Relaxed structures: Ga3Al2P2As3

In Ga3Al2P2As3, a fraction x of the Ga atoms was replaced by In. Every composition used one cell of 20 atoms with 6 of these sites, and the atoms and the lattice relaxed.

In3Al2P2As3 (Cm), relaxed in PBEsol (VASP):
{"group": "Cm", "cell": {"a": 7.137, "b": 4.136, "c": 17.018, "beta": 97.94}, "sites": [["Al", "2a", 0.2011, 0, 0.6025], ["Al", "2a", 0.4985, 0.5, 0.9946], ["As", "2a", 0.0468, 0, 0.1397], ["As", "2a", 0.1501, 0.5, 0.9501], ["As", "2a", 0.4502, 0, 0.3533], ["In", "2a", 0.0981, 0.5, 0.7937], ["In", "2a", 0.3034, 0.5, 0.4121], ["In", "2a", 0.3999, 0, 0.1983], ["P", "2a", 0.2473, 0, 0.7422], ["P", "2a", 0.3546, 0.5, 0.5636]]}
